Relaxed structures: Mg2Ni10As3P

In Mg2Ni10As3P, every Ni atom was replaced by Fe, Co or Pt. Each began in the structure of Mg2Ni10As3P, and the atoms and the lattice relaxed within its symmetry.

Mg2Ni10As3P (C2), relaxed in PBEsol:
{"group": "C2", "cell": {"a": 7.416, "b": 9.029, "c": 6.889, "beta": 117.74}, "sites": [["As", "2a", 0, 0.2481, 0], ["As", "2b", 0, 0.2475, 0.5], ["As", "2b", 0, 0.7528, 0.5], ["Mg", "4c", 0.0042, 0.9955, 0.2467], ["Ni", "2a", 0, 0.5013, 0], ["Ni", "2b", 0, 0.501, 0.5], ["Ni", "4c", 0.1898, 0.6446, 0.3377], ["Ni", "4c", 0.1909, 0.6431, 0.8527], ["Ni", "4c", 0.192, 0.3612, 0.3458], ["Ni", "4c", 0.207, 0.3574, 0.8542], ["P", "2a", 0, 0.7457, 0]]}

Mg2Co10As3P (C2), spin-polarized, relaxed in r2SCAN (doubtful):
{"group": "C2", "cell": {"a": 7.428, "b": 9.682, "c": 6.199, "beta": 114.69}, "sites": [["As", "2a", 0, 0.237, 0], ["As", "2b", 0, 0.2469, 0.5], ["As", "2b", 0, 0.7498, 0.5], ["Co", "2a", 0, 0.4975, 0], ["Co", "2b", 0, 0.5018, 0.5], ["Co", "4c", 0.1944, 0.6406, 0.868], ["Co", "4c", 0.196, 0.6422, 0.3272], ["Co", "4c", 0.1996, 0.3617, 0.345], ["Co", "4c", 0.2108, 0.3621, 0.8598], ["Mg", "4c", 0.0048, 0.9966, 0.2536], ["P", "2a", 0, 0.7604, 0]]}

Mg2Co10As3P (C2), spin-polarized, relaxed in HSE06 (doubtful):
{"group": "C2", "cell": {"a": 7.886, "b": 9.214, "c": 7.367, "beta": 119.43}, "sites": [["As", "2a", 0, 0.2228, 0], ["As", "2b", 0, 0.2361, 0.5], ["As", "2b", 0, 0.7672, 0.5], ["Co", "2a", 0, 0.4998, 0], ["Co", "2b", 0, 0.5021, 0.5], ["Co", "4c", 0.1775, 0.3614, 0.3199], ["Co", "4c", 0.1781, 0.6329, 0.8568], ["Co", "4c", 0.1799, 0.6478, 0.3141], ["Co", "4c", 0.1895, 0.366, 0.8595], ["Mg", "4c", 0.021, 0.9946, 0.2617], ["P", "2a", 0, 0.7664, 0]]}

Mg2Pt10As3P (C2), relaxed in r2SCAN:
{"group": "C2", "cell": {"a": 8.224, "b": 10.009, "c": 7.201, "beta": 116.0}, "sites": [["As", "2a", 0, 0.2594, 0], ["As", "2b", 0, 0.256, 0.5], ["As", "2b", 0, 0.7395, 0.5], ["Mg", "4c", 0.0034, 0.9977, 0.2511], ["P", "2a", 0, 0.7369, 0], ["Pt", "2a", 0, 0.5033, 0], ["Pt", "2b", 0, 0.4958, 0.5], ["Pt", "4c", 0.2256, 0.6376, 0.3581], ["Pt", "4c", 0.229, 0.6356, 0.8683], ["Pt", "4c", 0.2331, 0.3676, 0.3636], ["Pt", "4c", 0.2484, 0.8659, 0.1226]]}

Mg2Pt10As3P (C2), relaxed in HSE06 (doubtful: it relaxed to a cell whose proportions differ from the given one's by over 8%):
{"group": "C2", "cell": {"a": 8.132, "b": 10.031, "c": 7.243, "beta": 116.51}, "sites": [["As", "2a", 0, 0.2596, 0], ["As", "2b", 0, 0.2569, 0.5], ["As", "2b", 0, 0.7376, 0.5], ["Mg", "4c", 0.0033, 0.9974, 0.252], ["P", "2a", 0, 0.7338, 0], ["Pt", "2a", 0, 0.5008, 0], ["Pt", "2b", 0, 0.4948, 0.5], ["Pt", "4c", 0.2196, 0.6412, 0.3544], ["Pt", "4c", 0.2226, 0.6395, 0.8656], ["Pt", "4c", 0.2306, 0.3655, 0.3625], ["Pt", "4c", 0.2496, 0.8647, 0.1235]]}

Mg2Pt10As3P (C2), held on the lattice of Mg2Ni10As3P, relaxed in PBEsol:
{"group": "C2", "cell": {"a": 7.416, "b": 9.029, "c": 6.889, "beta": 117.74}, "sites": [["As", "2a", 0, 0.2363, 0], ["As", "2b", 0, 0.2437, 0.5], ["As", "2b", 0, 0.7592, 0.5], ["Mg", "4c", 0.0001, 0.9982, 0.2513], ["P", "2a", 0, 0.7478, 0], ["Pt", "2a", 0, 0.4918, 0], ["Pt", "2b", 0, 0.5025, 0.5], ["Pt", "4c", 0.1975, 0.648, 0.8584], ["Pt", "4c", 0.2031, 0.3565, 0.3557], ["Pt", "4c", 0.209, 0.637, 0.3458], ["Pt", "4c", 0.2321, 0.3696, 0.861]]}

Mg2Pt10As3P (C2), held on the lattice of Mg2Ni10As3P, relaxed in r2SCAN:
{"group": "C2", "cell": {"a": 7.449, "b": 8.964, "c": 7.006, "beta": 118.09}, "sites": [["As", "2a", 0, 0.2289, 0], ["As", "2b", 0, 0.2423, 0.5], ["As", "2b", 0, 0.7666, 0.5], ["Mg", "4c", 0.0014, 0.9978, 0.7492], ["P", "2a", 0, 0.7505, 0], ["Pt", "2a", 0, 0.4883, 0], ["Pt", "2b", 0, 0.5074, 0.5], ["Pt", "4c", 0.1895, 0.6545, 0.8577], ["Pt", "4c", 0.1934, 0.3493, 0.3532], ["Pt", "4c", 0.2113, 0.6328, 0.3433], ["Pt", "4c", 0.2326, 0.3735, 0.8569]]}

Mg2Pt10As3P (C2), held on the lattice of Mg2Ni10As3P, relaxed in HSE06:
{"group": "C2", "cell": {"a": 7.412, "b": 9.088, "c": 6.924, "beta": 117.81}, "sites": [["As", "2a", 0, 0.2448, 0], ["As", "2a", 0, 0.7554, 0], ["As", "2b", 0, 0.2416, 0.5], ["Mg", "4c", 0.0009, 0.9982, 0.751], ["P", "2b", 0, 0.7463, 0.5], ["Pt", "2a", 0, 0.5, 0], ["Pt", "2b", 0, 0.4952, 0.5], ["Pt", "4c", 0.2021, 0.6453, 0.3577], ["Pt", "4c", 0.2068, 0.3588, 0.8552], ["Pt", "4c", 0.2078, 0.6396, 0.8475], ["Pt", "4c", 0.2311, 0.3665, 0.3629]]}
